V2SeS (Pmmn)

The starting structure is that of VSe (P6_3/mmc), with 1/2 of the Se replaced by S in one ordered arrangement.

PBEsol: plane-wave DFT (GPAW), gave the structure
SevenNet-0: machine-learned potential, relaxed for itself

Computing times, on virtual CPUs of a shared server
Method | k-points | One run
PBEsol (GPAW) | 11×6×6 | 2.6 min on 4 CPUs
SevenNet-0 | n/a | under 1 s on 1 CPU
One run is the wall time to compute the 8-atom cell from scratch, at fixed geometry with those k-points, plus any analysis of its bands, orbitals and charges, which differs between methods.

The density of states is a broadened average over interpolated bands, and can be 20% or more from the value at the Fermi level itself. The formation energy's elemental references include the S8 molecule.

The crystal is orthorhombic (Pmmn). Its primitive cell in POSCAR format:
V2SeS
1.0
3.2161 0 0
0 6.145 0
0 0 5.7336
S V Se
2 4 2
Direct
0.5 0.5 0.5811
0 0 0.4189
0 0.255 0.7102
0 0.745 0.7102
0.5 0.245 0.2898
0.5 0.755 0.2898
0.5 0 0.9179
0 0.5 0.0821

Property | PBEsol | SevenNet-0
Formation energy (eV/atom) | −0.854 | −0.740
Volume per atom (Å³) | 14.16 | 15.31
Bulk modulus (GPa) | n/a | 96
Density of states at E_F (states/eV per atom) | 0.86 | n/a

It has no band gap in PBEsol, and the states at the Fermi level are mainly V d.

At 0 K, SevenNet-0 finds it unstable, with imaginary vibration in a supercell of 16 atoms (down to 46i cm⁻¹).